Relaxed structures: Mo5B2Si

Hydrostatic pressure was applied to Mo5B2Si. The atoms and the lattice relaxed at each pressure.

Mo5B2Si (I4/mcm), at 2.5 GPa, relaxed in r2SCAN (VASP):
{"group": "I4/mcm", "cell": {"a": 6.013, "c": 11.065}, "sites": [["B", "8h", 0.1203, 0.3797, 0], ["Mo", "4c", 0, 0, 0], ["Mo", "16l", 0.1644, 0.3356, 0.3608], ["Si", "4a", 0, 0, 0.25]]}

Mo5B2Si (I4/mcm), at 2.5 GPa, relaxed in PBEsol (GPAW):
{"group": "I4/mcm", "cell": {"a": 5.984, "c": 10.976}, "sites": [["B", "8h", 0.1223, 0.3777, 0], ["Mo", "4c", 0, 0, 0], ["Mo", "16l", 0.1634, 0.3366, 0.3605], ["Si", "4a", 0, 0, 0.25]]}

Mo5B2Si (I4/mcm), at 5 GPa, relaxed in r2SCAN (VASP):
{"group": "I4/mcm", "cell": {"a": 5.997, "c": 11.031}, "sites": [["B", "8h", 0.1203, 0.3797, 0], ["Mo", "4c", 0, 0, 0], ["Mo", "16l", 0.1644, 0.3356, 0.3607], ["Si", "4a", 0, 0, 0.25]]}

Mo5B2Si (I4/mcm), at 7.5 GPa, relaxed in r2SCAN (VASP):
{"group": "I4/mcm", "cell": {"a": 5.982, "c": 10.998}, "sites": [["B", "8h", 0.1204, 0.3796, 0], ["Mo", "4c", 0, 0, 0], ["Mo", "16l", 0.1643, 0.3357, 0.3605], ["Si", "4a", 0, 0, 0.25]]}

Mo5B2Si (I4/mcm), at 7.5 GPa, relaxed in PBEsol (GPAW):
{"group": "I4/mcm", "cell": {"a": 5.954, "c": 10.91}, "sites": [["B", "8h", 0.1223, 0.3777, 0], ["Mo", "4c", 0, 0, 0], ["Mo", "16l", 0.1633, 0.3367, 0.3601], ["Si", "4a", 0, 0, 0.25]]}

Mo5B2Si (I4/mcm), at 10 GPa, relaxed in r2SCAN (VASP):
{"group": "I4/mcm", "cell": {"a": 5.968, "c": 10.964}, "sites": [["B", "8h", 0.1206, 0.3794, 0], ["Mo", "4c", 0, 0, 0], ["Mo", "16l", 0.1642, 0.3358, 0.3603], ["Si", "4a", 0, 0, 0.25]]}
